Relaxed structures: FeCo2Ga

In FeCo2Ga, one Fe atom in 8 was replaced by Mn or Ru. All runs used one cell of 32 atoms, in which the atoms and the lattice relaxed.

Mn substituting for Fe in FeCo2Ga (Fm-3m), 1 in 8, spin-polarized, relaxed in r2SCAN:
{"group": "Fm-3m", "cell": {"a": 11.351}, "sites": [["Co", "32f", 0.1247, 0.1247, 0.3753], ["Co", "32f", 0.1264, 0.1264, 0.1264], ["Fe", "4b", 0, 0, 0.5], ["Fe", "24d", 0, 0.25, 0.25], ["Ga", "8c", 0.25, 0.25, 0.25], ["Ga", "24e", 0, 0, 0.2484], ["Mn", "4a", 0, 0, 0]]}

Mn substituting for Fe in FeCo2Ga (Fm-3m), 1 in 8, spin-polarized, relaxed in PBEsol:
{"group": "Fm-3m", "cell": {"a": 11.273}, "sites": [["Co", "32f", 0.1248, 0.1248, 0.3752], ["Co", "32f", 0.126, 0.126, 0.126], ["Fe", "4b", 0, 0, 0.5], ["Fe", "24d", 0, 0.25, 0.25], ["Ga", "8c", 0.25, 0.25, 0.25], ["Ga", "24e", 0, 0, 0.2487], ["Mn", "4a", 0, 0, 0]]}

Ru substituting for Fe in FeCo2Ga (Fm-3m), 1 in 8, spin-polarized, relaxed in r2SCAN:
{"group": "Fm-3m", "cell": {"a": 11.389}, "sites": [["Co", "32f", 0.125, 0.125, 0.375], ["Co", "32f", 0.1263, 0.1263, 0.1263], ["Fe", "4b", 0, 0, 0.5], ["Fe", "24d", 0, 0.25, 0.25], ["Ga", "8c", 0.25, 0.25, 0.25], ["Ga", "24e", 0, 0, 0.2508], ["Ru", "4a", 0, 0, 0]]}

Ru substituting for Fe in FeCo2Ga (Fm-3m), 1 in 8, spin-polarized, relaxed in PBEsol:
{"group": "Fm-3m", "cell": {"a": 11.316}, "sites": [["Co", "32f", 0.125, 0.125, 0.375], ["Co", "32f", 0.1266, 0.1266, 0.1266], ["Fe", "4b", 0, 0, 0.5], ["Fe", "24d", 0, 0.25, 0.25], ["Ga", "8c", 0.25, 0.25, 0.25], ["Ga", "24e", 0, 0, 0.2504], ["Ru", "4a", 0, 0, 0]]}
